Relaxed structures: InGa3Sb3As

In InGa3Sb3As, a fraction x of the In atoms was replaced by Al. Every composition used one cell of 16 atoms with 2 of these sites, and the atoms and the lattice relaxed.

InGa3Sb3As (Amm2), relaxed in r2SCAN+rVV10:
{"group": "Amm2", "cell": {"a": 4.312, "b": 8.643, "c": 12.244}, "sites": [["As", "2a", 0, 0, 0.1248], ["Ga", "2b", 0.5, 0, 0.0078], ["Ga", "4d", 0, 0.2388, 0.2457], ["In", "2b", 0.5, 0, 0.4995], ["Sb", "2a", 0, 0, 0.6357], ["Sb", "4e", 0.5, 0.2419, 0.8704]]}

AlInGa6Sb6As2 (Imm2), relaxed in PBE:
{"group": "Imm2", "cell": {"a": 8.716, "b": 8.719, "c": 12.327}, "sites": [["Al", "2a", 0, 0, 0.7505], ["As", "4c", 0.2499, 0.5, 0.6251], ["Ga", "2a", 0, 0, 0.242], ["Ga", "2b", 0, 0.5, 0.7422], ["Ga", "8e", 0.2498, 0.2395, 0.0042], ["In", "2b", 0, 0.5, 0.2493], ["Sb", "4c", 0.2409, 0, 0.6196], ["Sb", "4d", 0, 0.242, 0.3795], ["Sb", "4d", 0, 0.2497, 0.8754]]}

AlInGa6Sb6As2 (Imm2), relaxed in r2SCAN+rVV10:
{"group": "Imm2", "cell": {"a": 8.566, "b": 8.572, "c": 12.132}, "sites": [["Al", "2b", 0, 0.5, 0.249], ["As", "4c", 0.2498, 0, 0.3749], ["Ga", "2a", 0, 0, 0.2579], ["Ga", "2b", 0, 0.5, 0.7584], ["Ga", "8e", 0.2499, 0.2607, 0.9956], ["In", "2a", 0, 0, 0.7509], ["Sb", "4c", 0.241, 0.5, 0.3809], ["Sb", "4d", 0, 0.2494, 0.1241], ["Sb", "4d", 0, 0.2583, 0.6207]]}

AlGa3Sb3As (Amm2), relaxed in r2SCAN:
{"group": "Amm2", "cell": {"a": 4.268, "b": 8.537, "c": 12.081}, "sites": [["Al", "2b", 0.5, 0, 0.5001], ["As", "2a", 0, 0, 0.1251], ["Ga", "2b", 0.5, 0, 0.0083], ["Ga", "4d", 0, 0.2399, 0.2456], ["Sb", "2a", 0, 0, 0.6263], ["Sb", "4e", 0.5, 0.2496, 0.8745]]}

AlGa3Sb3As (Amm2), relaxed in PBE:
{"group": "Amm2", "cell": {"a": 4.319, "b": 8.638, "c": 12.224}, "sites": [["Al", "2b", 0.5, 0, 0.5001], ["As", "2a", 0, 0, 0.1251], ["Ga", "2b", 0.5, 0, 0.0082], ["Ga", "4d", 0, 0.24, 0.2457], ["Sb", "2a", 0, 0, 0.6258], ["Sb", "4e", 0.5, 0.2499, 0.3748]]}

AlGa3Sb3As (Amm2), relaxed in r2SCAN+rVV10:
{"group": "Amm2", "cell": {"a": 4.25, "b": 8.503, "c": 12.032}, "sites": [["Al", "2b", 0.5, 0, 0.5], ["As", "2a", 0, 0, 0.1249], ["Ga", "2b", 0.5, 0, 0.0084], ["Ga", "4d", 0, 0.2397, 0.2455], ["Sb", "2a", 0, 0, 0.6266], ["Sb", "4e", 0.5, 0.2494, 0.8745]]}
